Crystal record: MgLaCo2Sb2 (P-3m1)

This crystal was built from MgLaNi2As2 (P-3m1) by replacing As by Sb, then replacing Ni by Co.

VASP relaxed the cell in PBEsol, with PBE PAW potentials (Mg, Co, Sb, La), a 500 eV cutoff, Gaussian smearing of 0.1 eV. That geometry also served for the hybrid HSE06 (VASP). A copy was also relaxed with the machine-learned potential PET-OMat-S and r2SCAN (GPAW).

Computing times, on virtual CPUs of a shared Intel Xeon server
Method | k-points | One run
PBEsol (VASP) | 9×9×5 | not given
MS0 (VASP) | 9×9×5 | not given
r2SCAN (GPAW) | 9×9×5 | 2.7 min on 8 CPUs
HSE06 (VASP) | 8×8×4 | not given
PET-OMat-S | n/a | under 1 s on 1 CPU
PBEsol+DMFT (w2dynamics) | 12×12×6 | not given
One run is the wall time to compute the 6-atom cell from scratch, at fixed geometry with those k-points, plus any analysis of its bands, orbitals and charges, which differs between methods. HSE06 (VASP) takes its exact exchange from every second k-point along each axis. DMFT's k-points and times are for primitive cells, which can have fewer atoms, and one run covers its bands and all the iterations of its loop.

The properties listed below are for a state with no moment on Co. HSE06 tends to make a metal's bands too wide and its moments too large, so a GGA is often nearer to measurement. The density of states is a broadened average over interpolated bands, and can be 20% or more from the value at the Fermi level itself.

Trigonal, P-3m1 (No. 164), with a = 4.280 Å, c = 7.333 Å
Mg 1b (0, 0, 1/2)
Co 2d (1/3, 2/3, 0.379)
Sb 2d (2/3, 1/3, 0.276)
La 1a (0, 0, 0)

At 0 K, PBEsol finds no imaginary vibration at the zone centre.

Property | PBEsol | HSE06 | PET-OMat-S | r2SCAN
Formation energy (eV/atom) | −0.511 | n/a | −0.478 | −0.447
Volume per atom (Å³) | 19.39 | n/a | 20.25 | 19.90
Bulk modulus (GPa) | 98 | n/a | 81 | n/a
Density of states at E_F (states/eV per atom) | 0.66 | 0.41 | n/a | 0.64
Shear modulus (GPa) | 54 | n/a | 47 | n/a
Debye temperature from elasticity (K) | 332 | n/a | 310 | n/a
Highest phonon at Γ (cm⁻¹) | 316 | n/a | 289 | n/a

It has no band gap in PBEsol. It has none in HSE06 either. Dynamical mean-field theory (PBEsol+DMFT in w2dynamics; U = 7.3 eV and J = 0.88 eV on Co d; a static U of 2 eV on Sb p; no 4f states) describes the paramagnet at 600 K. Such results depend on U and J, and some true Mott insulators stay metals. The paramagnet is a Fermi liquid. It has a mass enhancement of 1.4 and no large unscreened d moment.